Relaxed structures: Pt2Te3

In Pt2Te3, every Pt atom was replaced by Pd or Sb. Each began in the structure of Pt2Te3, and the atoms and the lattice relaxed within its symmetry.

Pt2Te3 (R-3m), relaxed in r2SCAN+D3(BJ) (VASP):
{"group": "R-3m", "cell": {"a": 4.011, "c": 51.234}, "sites": [["Pt", "6c", 0, 0, 0.0515], ["Pt", "6c", 0, 0, 0.1525], ["Te", "6c", 0, 0, 0.2548], ["Te", "6c", 0, 0, 0.3584], ["Te", "6c", 0, 0, 0.4623]]}

Pt2Te3 (R-3m), relaxed in rev-vdW-DF2 (VASP):
{"group": "R-3m", "cell": {"a": 4.042, "c": 51.249}, "sites": [["Pt", "6c", 0, 0, 0.0514], ["Pt", "6c", 0, 0, 0.1526], ["Te", "6c", 0, 0, 0.2547], ["Te", "6c", 0, 0, 0.3581], ["Te", "6c", 0, 0, 0.4621]]}

Pt2Te3 (R-3m), relaxed in LDA (SIESTA):
{"group": "R-3m", "cell": {"a": 4.008, "c": 50.22}, "sites": [["Pt", "6c", 0, 0, 0.0514], ["Pt", "6c", 0, 0, 0.1534], ["Te", "6c", 0, 0, 0.2541], ["Te", "6c", 0, 0, 0.3576], ["Te", "6c", 0, 0, 0.4619]]}

Pd2Te3 (R-3m), relaxed in r2SCAN+D3(BJ) (VASP):
{"group": "R-3m", "cell": {"a": 4.037, "c": 49.881}, "sites": [["Pd", "6c", 0, 0, 0.0517], ["Pd", "6c", 0, 0, 0.153], ["Te", "6c", 0, 0, 0.2541], ["Te", "6c", 0, 0, 0.3579], ["Te", "6c", 0, 0, 0.4621]]}

Pd2Te3 (R-3m), relaxed in LDA (SIESTA):
{"group": "R-3m", "cell": {"a": 4.023, "c": 49.098}, "sites": [["Pd", "6c", 0, 0, 0.0518], ["Pd", "6c", 0, 0, 0.1539], ["Te", "6c", 0, 0, 0.2534], ["Te", "6c", 0, 0, 0.3575], ["Te", "6c", 0, 0, 0.4622]]}

Sb2Te3 (R-3m), relaxed in r2SCAN+D3(BJ) (VASP):
{"group": "R-3m", "cell": {"a": 4.3, "c": 58.929}, "sites": [["Sb", "6c", 0, 0, 0.0524], ["Sb", "6c", 0, 0, 0.1502], ["Te", "6c", 0, 0, 0.2488], ["Te", "6c", 0, 0, 0.3565], ["Te", "6c", 0, 0, 0.4546]]}

Sb2Te3 (R-3m), relaxed in rev-vdW-DF2 (VASP):
{"group": "R-3m", "cell": {"a": 4.338, "c": 58.763}, "sites": [["Sb", "6c", 0, 0, 0.0512], ["Sb", "6c", 0, 0, 0.1495], ["Te", "6c", 0, 0, 0.2496], ["Te", "6c", 0, 0, 0.3549], ["Te", "6c", 0, 0, 0.4536]]}

Sb2Te3 (R-3m), relaxed in LDA (SIESTA):
{"group": "R-3m", "cell": {"a": 4.307, "c": 57.421}, "sites": [["Sb", "6c", 0, 0, 0.0508], ["Sb", "6c", 0, 0, 0.15], ["Te", "6c", 0, 0, 0.2499], ["Te", "6c", 0, 0, 0.3539], ["Te", "6c", 0, 0, 0.4534]]}

Sb2Te3 (R-3m), held on the lattice of Pt2Te3, relaxed in r2SCAN+D3(BJ) (VASP):
{"group": "R-3m", "cell": {"a": 4.011, "c": 51.224}, "sites": [["Sb", "6c", 0, 0, 0.0505], ["Sb", "6c", 0, 0, 0.151], ["Te", "6c", 0, 0, 0.2502], ["Te", "6c", 0, 0, 0.3518], ["Te", "6c", 0, 0, 0.4522]]}

Sb2Te3 (R-3m), held on the lattice of Pt2Te3, relaxed in rev-vdW-DF2 (VASP):
{"group": "R-3m", "cell": {"a": 4.042, "c": 51.25}, "sites": [["Sb", "6c", 0, 0, 0.0505], ["Sb", "6c", 0, 0, 0.1509], ["Te", "6c", 0, 0, 0.2501], ["Te", "6c", 0, 0, 0.3516], ["Te", "6c", 0, 0, 0.452]]}

Sb2Te3 (R-3m), held on the lattice of Pt2Te3, relaxed in LDA (SIESTA):
{"group": "R-3m", "cell": {"a": 4.008, "c": 50.216}, "sites": [["Sb", "6c", 0, 0, 0.0505], ["Sb", "6c", 0, 0, 0.1511], ["Te", "6c", 0, 0, 0.2502], ["Te", "6c", 0, 0, 0.3515], ["Te", "6c", 0, 0, 0.452]]}
